Relaxed structures: Mg4Bi2N

In Mg4Bi2N, every Bi atom was replaced by Sc, As, Mo or Sb. Each began in the structure of Mg4Bi2N, and the atoms and the lattice relaxed within its symmetry.

Mg4Bi2N (I4/mmm), relaxed in PBEsol (VASP):
{"group": "I4/mmm", "cell": {"a": 4.343, "c": 14.969}, "sites": [["Bi", "4e", 0, 0, 0.343], ["Mg", "4c", 0, 0.5, 0], ["Mg", "4e", 0, 0, 0.1427], ["N", "2a", 0, 0, 0]]}

Mg4Bi2N (I4/mmm), relaxed in LAK (VASP):
{"group": "I4/mmm", "cell": {"a": 4.374, "c": 15.401}, "sites": [["Bi", "4e", 0, 0, 0.3416], ["Mg", "4c", 0, 0.5, 0], ["Mg", "4e", 0, 0, 0.1369], ["N", "2a", 0, 0, 0]]}

Mg4Bi2N (I4/mmm), relaxed in TM (VASP):
{"group": "I4/mmm", "cell": {"a": 4.326, "c": 14.968}, "sites": [["Bi", "4e", 0, 0, 0.3425], ["Mg", "4c", 0, 0.5, 0], ["Mg", "4e", 0, 0, 0.1421], ["N", "2a", 0, 0, 0]]}

Mg4Bi2N (I4/mmm), relaxed in HSE06 (VASP):
{"group": "I4/mmm", "cell": {"a": 4.338, "c": 15.02}, "sites": [["Bi", "4e", 0, 0, 0.3427], ["Mg", "4c", 0, 0.5, 0], ["Mg", "4e", 0, 0, 0.1416], ["N", "2a", 0, 0, 0]]}

Mg4Sc2N (I4/mmm), unstable to distortion according to a learned potential, relaxed in PBEsol (VASP):
{"group": "I4/mmm", "cell": {"a": 4.086, "c": 17.311}, "sites": [["Mg", "4c", 0, 0.5, 0], ["Mg", "4e", 0, 0, 0.1242], ["N", "2a", 0, 0, 0], ["Sc", "4e", 0, 0, 0.2981]]}

Mg4Sc2N (I4/mmm), unstable to distortion according to a learned potential, relaxed in TM (VASP):
{"group": "I4/mmm", "cell": {"a": 4.089, "c": 17.196}, "sites": [["Mg", "4c", 0, 0.5, 0], ["Mg", "4e", 0, 0, 0.1239], ["N", "2a", 0, 0, 0], ["Sc", "4e", 0, 0, 0.3003]]}

Mg4As2N (I4/mmm), relaxed in PBEsol (VASP):
{"group": "I4/mmm", "cell": {"a": 4.139, "c": 13.709}, "sites": [["As", "4e", 0, 0, 0.3529], ["Mg", "4c", 0, 0.5, 0], ["Mg", "4e", 0, 0, 0.1597], ["N", "2a", 0, 0, 0]]}

Mg4As2N (I4/mmm), relaxed in TM (VASP):
{"group": "I4/mmm", "cell": {"a": 4.123, "c": 13.672}, "sites": [["As", "4e", 0, 0, 0.3532], ["Mg", "4c", 0, 0.5, 0], ["Mg", "4e", 0, 0, 0.1598], ["N", "2a", 0, 0, 0]]}

Mg4Mo2N (I4/mmm), unstable to distortion according to a learned potential, relaxed in PBEsol (VASP):
{"group": "I4/mmm", "cell": {"a": 3.75, "c": 17.163}, "sites": [["Mg", "4c", 0, 0.5, 0], ["Mg", "4e", 0, 0, 0.1289], ["Mo", "4e", 0, 0, 0.284], ["N", "2a", 0, 0, 0]]}

Mg4Mo2N (I4/mmm), unstable to distortion according to a learned potential, relaxed in TM (VASP):
{"group": "I4/mmm", "cell": {"a": 3.755, "c": 17.032}, "sites": [["Mg", "4c", 0, 0.5, 0], ["Mg", "4e", 0, 0, 0.1283], ["Mo", "4e", 0, 0, 0.2853], ["N", "2a", 0, 0, 0]]}

Mg4Sb2N (I4/mmm), relaxed in PBEsol (VASP):
{"group": "I4/mmm", "cell": {"a": 4.292, "c": 14.578}, "sites": [["Mg", "4c", 0, 0.5, 0], ["Mg", "4e", 0, 0, 0.1476], ["N", "2a", 0, 0, 0], ["Sb", "4e", 0, 0, 0.3466]]}

Mg4Sb2N (I4/mmm), relaxed in LAK (VASP):
{"group": "I4/mmm", "cell": {"a": 4.319, "c": 14.704}, "sites": [["Mg", "4c", 0, 0.5, 0], ["Mg", "4e", 0, 0, 0.1445], ["N", "2a", 0, 0, 0], ["Sb", "4e", 0, 0, 0.3459]]}

Mg4Sb2N (I4/mmm), relaxed in TM (VASP):
{"group": "I4/mmm", "cell": {"a": 4.274, "c": 14.545}, "sites": [["Mg", "4c", 0, 0.5, 0], ["Mg", "4e", 0, 0, 0.1476], ["N", "2a", 0, 0, 0], ["Sb", "4e", 0, 0, 0.3467]]}

Mg4Sb2N (I4/mmm), relaxed in HSE06 (VASP):
{"group": "I4/mmm", "cell": {"a": 4.293, "c": 14.607}, "sites": [["Mg", "4c", 0, 0.5, 0], ["Mg", "4e", 0, 0, 0.1467], ["N", "2a", 0, 0, 0], ["Sb", "4e", 0, 0, 0.3463]]}

Mg4Sb2N (I4/mmm), held on the lattice of Mg4Bi2N, relaxed in r2SCAN (VASP):
{"group": "I4/mmm", "cell": {"a": 4.353, "c": 14.96}, "sites": [["Mg", "4c", 0, 0.5, 0], ["Mg", "4e", 0, 0, 0.1452], ["N", "2a", 0, 0, 0], ["Sb", "4e", 0, 0, 0.3477]]}

Mg4Sb2N (I4/mmm), held on the lattice of Mg4Bi2N, relaxed in PBEsol (VASP):
{"group": "I4/mmm", "cell": {"a": 4.343, "c": 14.969}, "sites": [["Mg", "4c", 0, 0.5, 0], ["Mg", "4e", 0, 0, 0.1459], ["N", "2a", 0, 0, 0], ["Sb", "4e", 0, 0, 0.3467]]}

Mg4Sb2N (I4/mmm), held on the lattice of Mg4Bi2N, relaxed in TM (VASP):
{"group": "I4/mmm", "cell": {"a": 4.327, "c": 14.967}, "sites": [["Mg", "4c", 0, 0.5, 0], ["Mg", "4e", 0, 0, 0.1457], ["N", "2a", 0, 0, 0], ["Sb", "4e", 0, 0, 0.3469]]}
